Relaxed structures: La2PdZnAs2O2

One point defect at a time was put into La2PdZnAs2O2: O vacancy (site 2 of 2); Pd-on-As antisite; La vacancy. The perfect cell has 32 atoms. Its lattice was held, and the atoms relaxed.

A neutral O vacancy (site 2 of 2) in La2PdZnAs2O2 (P-4m2), 32-atom cell, relaxed in r2SCAN:
{"group": "I-4m2", "cell": {"a": 8.207, "c": 17.865}, "sites": [["As", "8i", 0, 0.2435, 0.1632], ["As", "8i", 0, 0.2493, 0.6636], ["La", "8i", 0, 0.2525, 0.4329], ["La", "8i", 0, 0.2657, 0.9234], ["O", "2b", 0, 0, 0.5], ["O", "4f", 0, 0.5, 0.5023], ["O", "8g", 0.2386, 0.2386, 0], ["Pd", "2c", 0, 0.5, 0.25], ["Pd", "2d", 0, 0.5, 0.75], ["Pd", "4e", 0, 0, 0.2526], ["Zn", "8h", 0.2479, 0.2521, 0.25]]}

A neutral O vacancy (site 2 of 2) in La2PdZnAs2O2 (P-4m2), 32-atom cell, relaxed in PBEsol:
{"group": "I-4m2", "cell": {"a": 8.142, "c": 17.461}, "sites": [["As", "8i", 0, 0.2438, 0.1617], ["As", "8i", 0, 0.249, 0.6624], ["La", "8i", 0, 0.252, 0.4318], ["La", "8i", 0, 0.2652, 0.9229], ["O", "2b", 0, 0, 0.5], ["O", "4f", 0, 0.5, 0.5018], ["O", "8g", 0.2398, 0.2398, 0], ["Pd", "2c", 0, 0.5, 0.25], ["Pd", "2d", 0, 0.5, 0.75], ["Pd", "4e", 0, 0, 0.2523], ["Zn", "8h", 0.2481, 0.2519, 0.25]]}

A neutral Pd-on-As antisite in La2PdZnAs2O2 (P-4m2), 32-atom cell, relaxed in r2SCAN:
32
Lattice="0 8.207 0 -8.207 0 0 4.1035 4.1035 8.9326" pbc="T T T"
Zn -6.053 2.052 0.022
Zn -2.154 2.052 0.022
Pd -4.103 0.072 0.093
Pd -4.103 4.031 0.093
As -6.175 4.117 1.499
As -2.032 4.117 1.499
As -6.175 8.193 1.499
As -2.032 8.193 1.499
La 0 2.052 3.247
La -4.103 6.155 3.235
La 0 6.155 3.225
La -4.103 2.052 3.26
O 0 4.101 4.446
O 0 8.209 4.446
O -4.103 4.104 4.468
O -6.145 6.155 4.451
O -2.062 6.155 4.451
O -4.103 8.207 4.468
O -2.045 10.259 4.498
O 2.045 10.259 4.498
La -2.042 4.122 5.669
La 2.042 4.122 5.669
La -2.042 8.188 5.669
La 2.042 8.188 5.669
Pd 0 10.259 7.223
As 0 6.155 7.361
As -4.103 6.155 7.531
As -4.103 10.259 7.539
Pd -4.103 4.103 8.923
Pd -4.103 8.207 8.923
Zn -1.874 10.259 8.914
Zn 1.874 10.259 8.914

A neutral Pd-on-As antisite in La2PdZnAs2O2 (P-4m2), 32-atom cell, relaxed in PBEsol:
32
Lattice="0 8.1419 0 -8.1419 0 0 4.0709 4.0709 8.7305" pbc="T T T"
Zn -6.018 2.035 0.028
Zn -2.124 2.035 0.028
Pd 0 4.077 0.005
Pd 0 8.135 0.005
Pd -4.071 0.059 0.076
Pd -4.071 4.012 0.076
As -6.121 4.087 1.495
As -2.021 4.087 1.495
As -6.121 8.126 1.495
As -2.021 8.126 1.495
La 0 6.106 3.138
La -4.071 2.035 3.169
La 0 2.035 3.16
La -4.071 6.106 3.152
O 0 4.07 4.345
O 0 8.142 4.345
O -4.071 4.071 4.369
O -6.097 6.106 4.355
O -2.044 6.106 4.355
O -4.071 8.142 4.369
O -2.03 10.177 4.397
O 2.03 10.177 4.397
La -2.026 4.088 5.562
La 2.026 4.088 5.562
La -2.026 8.125 5.562
La 2.026 8.125 5.562
Pd 0 10.177 6.995
As 0 6.106 7.18
As -4.071 6.106 7.332
As -4.071 10.177 7.333
Zn -1.861 10.177 8.694
Zn 1.861 10.177 8.694

A neutral La vacancy in La2PdZnAs2O2 (P-4m2), 32-atom cell, relaxed in r2SCAN:
{"group": "Imm2", "cell": {"a": 8.207, "b": 8.207, "c": 17.865}, "sites": [["As", "2a", 0, 0, 0.1652], ["As", "2a", 0, 0, 0.6719], ["As", "2b", 0, 0.5, 0.1739], ["As", "2b", 0, 0.5, 0.6721], ["As", "8e", 0.2482, 0.2467, 0.3295], ["La", "2a", 0, 0, 0.9292], ["La", "2b", 0, 0.5, 0.4336], ["La", "2b", 0, 0.5, 0.934], ["La", "8e", 0.2472, 0.2475, 0.5625], ["O", "4c", 0.2231, 0.5, 0.01], ["O", "4c", 0.2445, 0, 0.9949], ["O", "4d", 0, 0.2442, 0.9953], ["O", "4d", 0, 0.2765, 0.5094], ["Pd", "4c", 0.2481, 0, 0.2477], ["Pd", "4c", 0.2495, 0, 0.7511], ["Zn", "4d", 0, 0.2419, 0.2502], ["Zn", "4d", 0, 0.2495, 0.7517]]}

A neutral La vacancy in La2PdZnAs2O2 (P-4m2), 32-atom cell, relaxed in PBEsol:
{"group": "Imm2", "cell": {"a": 8.142, "b": 8.142, "c": 17.461}, "sites": [["As", "2a", 0, 0, 0.1631], ["As", "2a", 0, 0, 0.6701], ["As", "2b", 0, 0.5, 0.1705], ["As", "2b", 0, 0.5, 0.6694], ["As", "8e", 0.2473, 0.2458, 0.3319], ["La", "2a", 0, 0, 0.9281], ["La", "2b", 0, 0.5, 0.4324], ["La", "2b", 0, 0.5, 0.9328], ["La", "8e", 0.2475, 0.2478, 0.5638], ["O", "4c", 0.2242, 0.5, 0.0095], ["O", "4c", 0.2447, 0, 0.9953], ["O", "4d", 0, 0.2444, 0.9956], ["O", "4d", 0, 0.2756, 0.509], ["Pd", "4c", 0.2482, 0, 0.2473], ["Pd", "4c", 0.2495, 0.5, 0.2513], ["Zn", "4d", 0, 0.2432, 0.2496], ["Zn", "4d", 0, 0.2497, 0.7521]]}
